Relaxed structures: Ag2Zn

In Ag2Zn, every Ag atom was replaced by Li, Mg, Cu or Cd. Each began in the structure of Ag2Zn, and the atoms and the lattice relaxed within its symmetry.

Ag2Zn (I4/mmm), relaxed in PBE (GPAW):
{"group": "I4/mmm", "cell": {"a": 2.915, "c": 11.792}, "sites": [["Ag", "4e", 0, 0, 0.3406], ["Zn", "2a", 0, 0, 0]]}

Li2Zn (I4/mmm), relaxed in PBE (GPAW) (doubtful):
{"group": "I4/mmm", "cell": {"a": 2.809, "c": 12.519}, "sites": [["Li", "4e", 0, 0, 0.3439], ["Zn", "2a", 0, 0, 0]]}

Mg2Zn (I4/mmm), relaxed in PBE (GPAW):
{"group": "I4/mmm", "cell": {"a": 3.232, "c": 11.281}, "sites": [["Mg", "4e", 0, 0, 0.3486], ["Zn", "2a", 0, 0, 0]]}

Cu2Zn (I4/mmm), relaxed in PBE (GPAW):
{"group": "I4/mmm", "cell": {"a": 2.656, "c": 10.836}, "sites": [["Cu", "4e", 0, 0, 0.3314], ["Zn", "2a", 0, 0, 0]]}

Cu2Zn (I4/mmm), held on the lattice of Ag2Zn, relaxed in PBE (GPAW) (doubtful):
{"group": "I4/mmm", "cell": {"a": 2.928, "c": 11.687}, "sites": [["Cu", "4e", 0, 0, 0.3269], ["Zn", "2a", 0, 0, 0]]}
